Relaxed structures: Al6PAs5

Films of Al6PAs5 with (100) faces were cut to different thicknesses. Each has the bulk's composition, and bare surfaces. Indices refer to the conventional cell of the ordered crystal (C2). On the cubic axes of the simpler crystal in which P and As aren't told apart, (100) is of the type {110}. The in-plane lattice was held at the bulk's, and all atoms relaxed.

Al6PAs5 (C2), relaxed in PBEsol:
{"group": "C2", "cell": {"a": 12.61, "b": 5.639, "c": 7.977, "beta": 108.43}, "sites": [["Al", "4c", 0.0004, 0.9946, 0.2556], ["Al", "4c", 0.1629, 0.5073, 0.5809], ["Al", "4c", 0.1662, 0.4981, 0.0836], ["As", "2a", 0, 0.7507, 0], ["As", "4c", 0.166, 0.2497, 0.8308], ["As", "4c", 0.1667, 0.2497, 0.3355], ["P", "2b", 0, 0.7507, 0.5]]}

Al6PAs5 (C2), relaxed in r2SCAN:
{"group": "C2", "cell": {"a": 12.619, "b": 5.643, "c": 7.983, "beta": 108.43}, "sites": [["Al", "4c", 0.0005, 0.9948, 0.2553], ["Al", "4c", 0.1631, 0.5069, 0.581], ["Al", "4c", 0.1662, 0.4983, 0.0836], ["As", "2a", 0, 0.7505, 0], ["As", "4c", 0.1659, 0.2497, 0.831], ["As", "4c", 0.1667, 0.2498, 0.3353], ["P", "2b", 0, 0.7506, 0.5]]}

The (100) surface of Al6PAs5 (C2), 6.0 Å film, relaxed in HSE06:
12
Lattice="5.6463 0 0 0 7.9869 0 0 0 16.9875" pbc="T T F"
As 4.227 0.028 6.286
As 4.227 3.967 6.286
Al 5.483 1.997 6.912
Al 5.406 5.991 6.89
Al 3.043 0.052 8.494
P 1.607 1.997 8.494
Al 3.043 3.942 8.494
As 1.614 5.991 8.494
Al 5.483 1.997 10.075
Al 5.406 5.991 10.097
As 4.227 0.028 10.702
As 4.227 3.967 10.702

The (100) surface of Al6PAs5 (C2), 6.0 Å film, relaxed in PBEsol:
12
Lattice="5.6387 0 0 0 7.9769 0 0 0 16.9875" pbc="T T F"
As 4.211 0.029 6.274
As 4.211 3.961 6.274
Al 5.47 1.995 6.928
Al 5.39 5.983 6.909
Al 3.059 0.055 8.494
P 1.618 1.995 8.494
Al 3.059 3.935 8.494
As 1.627 5.983 8.494
Al 5.47 1.995 10.059
Al 5.39 5.983 10.079
As 4.211 0.029 10.713
As 4.211 3.961 10.713

The (100) surface of Al6PAs5 (C2), 6.0 Å film, relaxed in r2SCAN:
12
Lattice="5.6432 0 0 0 7.9826 0 0 0 16.9875" pbc="T T F"
As 4.227 0.027 6.289
As 4.227 3.966 6.289
Al 5.48 1.996 6.905
Al 5.406 5.987 6.883
Al 3.038 0.05 8.494
P 1.603 1.996 8.494
Al 3.038 3.942 8.494
As 1.609 5.987 8.494
Al 5.48 1.996 10.082
Al 5.406 5.987 10.104
As 4.227 0.027 10.699
As 4.227 3.966 10.699

The (100) surface of Al6PAs5 (C2), 12.0 Å film, relaxed in HSE06:
24
Lattice="5.6463 0 0 0 7.9869 0 0 0 22.9688" pbc="T T F"
As 4.176 0.033 6.279
As 4.176 3.962 6.273
Al 5.371 1.998 7.019
Al 5.286 5.99 6.981
Al 2.9 0.049 8.386
Al 2.908 3.946 8.384
P 1.518 2 8.53
As 1.523 5.989 8.496
As 4.312 0.015 10.435
As 4.31 3.98 10.44
Al 0.132 1.994 10.492
Al 0.089 5.994 10.51
Al 2.955 0.004 12.477
As 1.489 1.984 12.534
Al 2.912 3.992 12.459
As 1.487 6.005 12.529
P 4.342 7.986 14.439
As 4.346 3.997 14.473
Al 0.077 1.95 14.583
Al 0.084 6.039 14.585
Al 2.548 0 15.95
Al 2.462 3.995 15.988
As 1.352 1.965 16.69
As 1.353 6.024 16.696

The (100) surface of Al6PAs5 (C2), 12.0 Å film, relaxed in PBEsol:
24
Lattice="5.6387 0 0 0 7.9769 0 0 0 22.9688" pbc="T T F"
As 4.161 0.034 6.273
As 4.161 3.955 6.266
Al 5.349 1.996 7.049
Al 5.261 5.982 7.013
Al 2.903 0.05 8.386
Al 2.911 3.939 8.384
P 1.523 1.997 8.539
As 1.529 5.981 8.502
As 4.311 0.015 10.431
As 4.309 3.975 10.438
Al 0.139 1.992 10.497
Al 0.095 5.986 10.512
Al 2.958 0.004 12.472
As 1.491 1.981 12.538
Al 2.914 3.987 12.457
As 1.489 5.998 12.531
P 4.343 7.975 14.43
As 4.348 3.992 14.467
Al 0.083 1.946 14.583
Al 0.092 6.034 14.585
Al 2.53 0 15.92
Al 2.441 3.991 15.956
As 1.342 1.962 16.696
As 1.342 6.018 16.703

The (100) surface of Al6PAs5 (C2), 12.0 Å film, relaxed in r2SCAN:
24
Lattice="5.6432 0 0 0 7.9826 0 0 0 22.9688" pbc="T T F"
As 4.174 0.031 6.285
As 4.175 3.961 6.279
Al 5.372 1.997 7.005
Al 5.29 5.987 6.969
Al 2.899 0.047 8.391
Al 2.905 3.946 8.388
P 1.515 1.998 8.526
As 1.519 5.986 8.494
As 4.308 0.014 10.44
As 4.307 3.978 10.444
Al 0.129 1.993 10.491
Al 0.087 5.991 10.509
Al 2.951 0.004 12.478
As 1.487 1.983 12.529
Al 2.909 3.989 12.46
As 1.485 6.001 12.525
P 4.337 7.982 14.443
As 4.341 3.994 14.475
Al 0.077 1.951 14.578
Al 0.084 6.034 14.581
Al 2.55 0 15.963
Al 2.468 3.993 16
As 1.352 1.966 16.684
As 1.353 6.019 16.69

The (100) surface of Al6PAs5 (C2), 17.9 Å film, relaxed in HSE06:
36
Lattice="5.6463 0 0 0 7.9869 0 0 0 28.9502" pbc="T T F"
As 4.142 0.033 6.282
As 4.144 3.961 6.27
Al 5.343 1.999 7.009
Al 5.257 5.99 6.972
Al 2.873 0.049 8.395
Al 2.881 3.946 8.386
P 1.49 2 8.519
As 1.495 5.988 8.483
As 4.278 3.98 10.447
As 4.277 0.015 10.452
Al 0.097 1.993 10.472
Al 0.055 5.995 10.489
Al 2.929 0.004 12.511
As 1.475 1.981 12.495
Al 2.877 3.992 12.473
As 1.472 6.008 12.492
P 4.295 0.001 14.475
Al 0.024 1.955 14.474
As 4.293 3.995 14.475
Al 0.024 6.034 14.476
Al 2.929 7.985 16.439
As 1.472 1.981 16.458
Al 2.877 3.997 16.477
As 1.475 6.008 16.455
Al 0.055 1.994 18.461
As 4.278 4.009 18.503
Al 0.097 5.996 18.478
As 4.277 7.975 18.498
P 1.49 5.989 20.431
As 1.495 2.001 20.467
Al 2.881 4.043 20.564
Al 2.873 7.94 20.556
Al 5.343 5.99 21.941
Al 5.257 2 21.979
As 4.144 4.028 22.68
As 4.142 7.956 22.668

The (100) surface of Al6PAs5 (C2), 17.9 Å film, relaxed in PBEsol:
36
Lattice="5.6387 0 0 0 7.9769 0 0 0 28.9502" pbc="T T F"
As 4.125 0.034 6.281
As 4.127 3.955 6.268
Al 5.32 1.996 7.042
Al 5.231 5.981 7.006
Al 2.875 0.05 8.4
Al 2.885 3.939 8.392
P 1.494 1.997 8.531
As 1.5 5.98 8.491
As 4.273 0.014 10.454
Al 0.101 1.99 10.478
As 4.275 3.975 10.451
Al 0.059 5.987 10.493
Al 2.93 0.003 12.513
As 1.477 1.977 12.5
Al 2.876 3.987 12.475
As 1.474 6.001 12.495
P 4.291 0.001 14.475
Al 0.027 1.952 14.475
As 4.291 3.99 14.475
Al 0.027 6.027 14.475
Al 2.93 7.976 16.437
As 1.474 1.978 16.455
Al 2.876 3.992 16.475
As 1.477 6.002 16.45
Al 0.059 1.992 18.457
As 4.275 4.004 18.499
Al 0.101 5.989 18.472
As 4.273 7.965 18.496
P 1.494 5.982 20.419
As 1.5 1.999 20.459
Al 2.875 7.93 20.55
Al 2.885 4.04 20.558
Al 5.231 1.998 21.944
Al 5.32 5.983 21.908
As 4.127 4.025 22.682
As 4.125 7.945 22.669

The (100) surface of Al6PAs5 (C2), 17.9 Å film, relaxed in r2SCAN:
36
Lattice="5.6432 0 0 0 7.9826 0 0 0 28.9502" pbc="T T F"
As 4.142 0.031 6.289
As 4.144 3.961 6.278
Al 5.344 1.997 6.998
Al 5.261 5.986 6.962
Al 2.872 0.046 8.399
Al 2.879 3.946 8.391
P 1.487 1.998 8.518
As 1.491 5.985 8.484
As 4.274 0.014 10.456
Al 0.095 1.992 10.474
As 4.275 3.979 10.452
Al 0.054 5.992 10.492
Al 2.925 0.004 12.512
As 1.474 1.98 12.495
Al 2.875 3.989 12.475
As 1.471 6.004 12.493
P 4.291 0.001 14.475
Al 0.025 1.956 14.474
As 4.29 3.992 14.475
Al 0.025 6.029 14.476
Al 2.925 7.981 16.438
As 1.471 1.981 16.457
Al 2.875 3.995 16.475
As 1.474 6.004 16.455
Al 0.054 1.993 18.458
As 4.275 4.006 18.498
Al 0.095 5.993 18.476
As 4.274 7.971 18.494
P 1.487 5.987 20.433
As 1.491 2 20.466
Al 2.879 4.039 20.559
Al 2.872 7.938 20.551
Al 5.261 1.999 21.988
Al 5.344 5.987 21.952
As 4.144 4.024 22.673
As 4.142 7.954 22.661
